Relaxed structures: La2SO6

Biaxial strain was applied to La2SO6 in the (010) plane. Positive strain is tensile. Indices refer to the conventional cell of the ordered crystal (C2/c). The atoms and the rest of the lattice relaxed, so that the only stress is the imposed one.

La2SO6 (C2/c), relaxed in PBE (VASP):
{"group": "C2/c", "cell": {"a": 14.469, "b": 4.316, "c": 8.447, "beta": 107.15}, "sites": [["La", "8f", 0.168, 0.4951, 0.5838], ["O", "8f", 0.0008, 0.2633, 0.8942], ["O", "8f", 0.0891, 0.1322, 0.2937], ["O", "8f", 0.2476, 0.0131, 0.1238], ["S", "4e", 0, 0.0598, 0.75]]}

La2SO6 (C2/c), -0.8% biaxial strain in the (010) plane, relaxed in PBE (VASP):
{"group": "C2/c", "cell": {"a": 14.353, "b": 4.351, "c": 8.379, "beta": 107.15}, "sites": [["La", "8f", 0.168, 0.4952, 0.5838], ["O", "8f", 0.0008, 0.2612, 0.895], ["O", "8f", 0.0896, 0.1324, 0.294], ["O", "8f", 0.2473, 0.0137, 0.1237], ["S", "4e", 0, 0.0585, 0.75]]}

La2SO6 (C2/c), +0.8% biaxial strain in the (010) plane, relaxed in PBE (VASP):
{"group": "C2/c", "cell": {"a": 14.585, "b": 4.282, "c": 8.515, "beta": 107.15}, "sites": [["La", "8f", 0.1679, 0.495, 0.5838], ["O", "8f", 0.0008, 0.2651, 0.8934], ["O", "8f", 0.0886, 0.1321, 0.2935], ["O", "8f", 0.2478, 0.0125, 0.124], ["S", "4e", 0, 0.061, 0.75]]}

La2SO6 (C2/c), +1.6% biaxial strain in the (010) plane, relaxed in PBE (VASP):
{"group": "C2/c", "cell": {"a": 14.701, "b": 4.249, "c": 8.582, "beta": 107.15}, "sites": [["La", "8f", 0.1679, 0.495, 0.5838], ["O", "8f", 0.0008, 0.2669, 0.8926], ["O", "8f", 0.0882, 0.132, 0.2933], ["O", "8f", 0.2479, 0.012, 0.124], ["S", "4e", 0, 0.0621, 0.75]]}

La2SO6 (C2/c), +1.6% biaxial strain in the (010) plane, other dimensions held, relaxed in PBE (VASP):
{"group": "C2/c", "cell": {"a": 14.701, "b": 4.316, "c": 8.582, "beta": 107.15}, "sites": [["La", "8f", 0.1685, 0.4959, 0.584], ["O", "8f", 0.0006, 0.2661, 0.8925], ["O", "8f", 0.0881, 0.1285, 0.2935], ["O", "8f", 0.248, 0.0122, 0.1241], ["S", "4e", 0, 0.0633, 0.75]]}
